Ni6PbO8 (I4/m)

The starting structure is that of Cu6PbO8 (Fm-3m), with Cu replaced by Ni.

Method
VASP relaxed the atoms and the lattice in PBE+U, with PBE PAW potentials (O, Ni_pv, Pb_d), a 520 eV cutoff, Gaussian smearing of 0.05 eV, U = 6.2 eV on Ni d and 4×4×4 k-points along the computed cell's own vectors. r2SCAN was run once at that geometry, with no U, from the same starting spins. The spins are collinear and spin–orbit coupling is left out, so no moment has an orbital part. An atom's moment is the part within a sphere round it, so the atoms' moments needn't add up to the cell's. In a test, such moments on V to Ni lay typically 0.2 to 0.4 μB from measured ordered moments. In a test, a search of spin orders like the one below ended with antiparallel spins for three in four known antiferromagnets, and with parallel ones for seven in eight ferromagnets.

Computing times, on virtual CPUs of a shared Intel Xeon server
Method | k-points | Work | Runs | Total CPU time
PBE+U (VASP) | 4×4×4 | 1 cell of 15 atoms, relaxed | 14 | 12 h
r2SCAN (VASP) | 4×4×4 | 1 cell of 15 atoms, fixed geometry | 1 | 5.8 h
A total includes any relaxation, mostly from another method's geometry, and further runs for band edges, spin states, other properties or references, whose cells and meshes can differ.

The relaxed crystal lies within 0.1 Å of the higher symmetry Fm-3m. In a test of crystals so near a higher symmetry, about one in twenty had stopped over 1 meV per atom short of its minimum. The PBE+U formation energy is against the pure elements, each relaxed by the same method but with no U on Ni. It includes the fitted corrections of Wang et al. (2021) that the Materials Project uses: −0.687 eV for each O and −2.541 eV for each Ni. In a test on known compounds, such values lay typically 0.05 eV per atom from measured enthalpies, and over 0.18 in one case of ten. It doesn't show whether the crystal is stable against other compounds.

Results
Property | Method and value
Net spin moment of the 15-atom cell | PBE+U gives 0.00 μB, r2SCAN gives 0.00 μB
Formation energy | PBE+U gives −0.984 eV/atom
Volume | PBE+U gives 14.08 Å³ per atom

In PBE+U the state given has antiparallel spins that cancel, and a gap at the computed k-points. Its spins started with sizes of 3 μB on Ni. The crystal was first relaxed from a start with parallel spins, and two other patterns of signs were then tried at that geometry. The lower lay 148 meV per atom of Ni below the first state, so it was relaxed in its turn and is the one given. The first had parallel spins, with a net moment of 11.53 μB for this cell. An order that wasn't tried may lie lower. The same was done from low starting moments on Ni, which ended 69 meV per atom higher, with no moment on Ni. The relaxation kept the symmetry of the atoms and their starting spins. Any distortions of under 0.02 Å were then averaged out. The crystal started in the space group Fm-3m and ended in I4/m. That change may belong to this one state at 0 K, and need not be seen in a sample. r2SCAN reached another spin state than PBE+U did.

Structure
The crystal is tetragonal (I4/m). Its 15-atom cell in extended XYZ format, in Å:
15
Lattice="0 4.7364 4.7364 4.7084 0 4.7364 4.7084 4.7364 0" pbc="T T T"
O 6.049 3.425 6.113
O 6.049 6.113 6.048
O 3.367 3.36 3.425
O 6.049 3.36 3.425
O 6.049 6.048 3.36
O 3.367 6.113 6.048
O 3.367 3.425 6.113
O 3.367 6.048 3.36
Ni 2.354 0 2.368
Ni 4.708 2.368 2.368
Ni 2.354 2.368 4.736
Ni 2.354 4.736 2.368
Ni 0 2.368 2.368
Ni 2.354 2.368 0
Pb 4.708 4.736 4.736

Spin moments in μB, in the same order of atoms:
PBE+U: −0.02 0.02 0.02 0.02 −0.02 0.02 −0.02 −0.02 1.74 1.74 −1.74 1.74 −1.74 −1.74 0.00
r2SCAN: 0.00 0.00 0.00 0.00 0.00 0.00 0.00 0.00 0.00 0.01 0.00 0.00 −0.01 0.00 0.00